Relaxed structures: TiCu2

Films of TiCu2 with (10-10) faces were cut to different thicknesses. Each has the bulk's composition, and bare surfaces. The in-plane lattice was held at the bulk's, and all atoms relaxed.

TiCu2 (P63/mmc), spin-polarized, relaxed in PBEsol:
{"group": "P6_3/mmc", "cell": {"a": 4.814, "c": 7.852}, "sites": [["Cu", "2a", 0, 0, 0], ["Cu", "6h", 0.1692, 0.3384, 0.75], ["Ti", "4f", "1/3", "2/3", 0.0563]]}

The (10-10) surface of TiCu2 (P63/mmc), 4.2 Å film, spin-polarized, relaxed in r2SCAN:
12
Lattice="4.85 0 0 0 7.9138 0 0 0 15.8214" pbc="T T F"
Cu 2.425 1.978 6.471
Ti 0 0.49 6.773
Ti 0 3.467 6.773
Cu 1.188 5.935 7.21
Cu 3.662 5.935 7.21
Cu 2.425 0 7.911
Cu 2.425 3.957 7.911
Cu 1.188 1.978 8.611
Cu 3.662 1.978 8.611
Ti 0 4.447 9.049
Ti 0 7.424 9.049
Cu 2.425 5.935 9.35

The (10-10) surface of TiCu2 (P63/mmc), 4.2 Å film, spin-polarized, relaxed in PBEsol:
12
Lattice="4.8137 0 0 0 7.8517 0 0 0 15.8214" pbc="T T F"
Cu 2.407 1.963 6.46
Ti 0 0.483 6.81
Ti 0 3.443 6.81
Cu 1.183 5.889 7.209
Cu 3.631 5.889 7.209
Cu 2.407 0 7.911
Cu 2.407 3.926 7.911
Cu 1.183 1.963 8.613
Cu 3.631 1.963 8.613
Ti 0 4.409 9.012
Ti 0 7.368 9.012
Cu 2.407 5.889 9.361

The (10-10) surface of TiCu2 (P63/mmc), 8.3 Å film, spin-polarized, relaxed in r2SCAN:
24
Lattice="4.85 0 0 0 7.9138 0 0 0 19.9903" pbc="T T F"
Cu 2.425 1.978 6.47
Ti 0 0.499 6.718
Ti 0 3.458 6.718
Cu 1.171 5.935 7.207
Cu 3.679 5.935 7.207
Cu 2.425 0.006 7.858
Cu 2.425 3.951 7.858
Cu 1.198 1.978 8.639
Cu 3.652 1.978 8.639
Ti 0 4.426 9.292
Cu 2.425 5.935 9.284
Ti 0 7.445 9.292
Ti 2.425 0.469 10.698
Cu 0 1.978 10.706
Ti 2.425 3.488 10.698
Cu 1.227 5.935 11.351
Cu 3.623 5.935 11.351
Cu 0 3.963 12.132
Cu 0 7.908 12.132
Cu 1.254 1.978 12.784
Cu 3.596 1.978 12.784
Ti 2.425 4.455 13.272
Ti 2.425 7.415 13.272
Cu 0 5.935 13.52

The (10-10) surface of TiCu2 (P63/mmc), 8.3 Å film, spin-polarized, relaxed in PBEsol:
24
Lattice="4.8137 0 0 0 7.8517 0 0 0 19.9903" pbc="T T F"
Cu 2.407 1.963 6.474
Ti 0 0.455 6.78
Ti 0 3.471 6.78
Cu 1.162 5.889 7.236
Cu 3.652 5.889 7.236
Cu 2.407 0.005 7.888
Cu 2.407 3.921 7.888
Cu 1.187 1.963 8.635
Cu 3.626 1.963 8.635
Ti 0 4.376 9.304
Cu 2.407 5.889 9.307
Ti 0 7.402 9.304
Ti 2.407 0.45 10.687
Cu 0 1.963 10.684
Ti 2.407 3.476 10.687
Cu 1.22 5.889 11.355
Cu 3.594 5.889 11.355
Cu 0 3.931 12.102
Cu 0 7.847 12.102
Cu 1.245 1.963 12.754
Cu 3.569 1.963 12.754
Ti 2.407 4.381 13.211
Ti 2.407 7.396 13.211
Cu 0 5.889 13.516

The (10-10) surface of TiCu2 (P63/mmc), 12.5 Å film, spin-polarized, relaxed in r2SCAN:
36
Lattice="4.85 0 0 0 7.9138 0 0 0 24.1593" pbc="T T F"
Cu 2.425 1.978 6.445
Ti 0 0.492 6.698
Ti 0 3.465 6.698
Cu 1.172 5.935 7.198
Cu 3.678 5.935 7.198
Cu 2.425 0.004 7.837
Cu 2.425 3.953 7.837
Cu 1.199 1.978 8.613
Cu 3.651 1.978 8.613
Ti 0 4.431 9.27
Cu 2.425 5.935 9.289
Ti 0 7.44 9.27
Ti 2.425 0.468 10.667
Cu 0 1.978 10.683
Ti 2.425 3.489 10.667
Cu 1.232 5.935 11.362
Cu 3.618 5.935 11.362
Cu 0 0 12.08
Cu 0 3.957 12.08
Cu 1.232 1.978 12.798
Cu 3.618 1.978 12.798
Ti 2.425 4.425 13.493
Cu 0 5.935 13.476
Ti 2.425 7.445 13.493
Ti 0 0.474 14.889
Cu 2.425 1.978 14.871
Ti 0 3.483 14.889
Cu 1.199 5.935 15.546
Cu 3.651 5.935 15.546
Cu 2.425 3.961 16.323
Cu 2.425 7.91 16.323
Cu 1.172 1.978 16.961
Cu 3.678 1.978 16.961
Ti 0 4.449 17.461
Ti 0 7.422 17.461
Cu 2.425 5.935 17.714

The (10-10) surface of TiCu2 (P63/mmc), 12.5 Å film, spin-polarized, relaxed in PBEsol:
36
Lattice="4.8137 0 0 0 7.8517 0 0 0 24.1593" pbc="T T F"
Cu 2.407 1.963 6.468
Ti 0 0.447 6.778
Ti 0 3.479 6.778
Cu 1.164 5.889 7.232
Cu 3.65 5.889 7.232
Cu 2.407 0.005 7.887
Cu 2.407 3.921 7.887
Cu 1.187 1.963 8.632
Cu 3.627 1.963 8.632
Ti 0 4.37 9.3
Cu 2.407 5.889 9.312
Ti 0 7.408 9.3
Ti 2.407 0.441 10.672
Cu 0 1.963 10.686
Ti 2.407 3.485 10.672
Cu 1.223 5.889 11.364
Cu 3.591 5.889 11.364
Cu 0 0 12.08
Cu 0 3.926 12.08
Cu 1.223 1.963 12.796
Cu 3.591 1.963 12.796
Ti 2.407 4.367 13.488
Cu 0 5.889 13.473
Ti 2.407 7.41 13.488
Cu 2.407 1.963 14.847
Ti 0 0.444 14.859
Ti 0 3.482 14.859
Cu 1.187 5.889 15.528
Cu 3.627 5.889 15.528
Cu 2.407 3.931 16.273
Cu 2.407 7.847 16.273
Cu 1.164 1.963 16.927
Cu 3.65 1.963 16.927
Ti 0 4.373 17.381
Ti 0 7.404 17.381
Cu 2.407 5.889 17.691
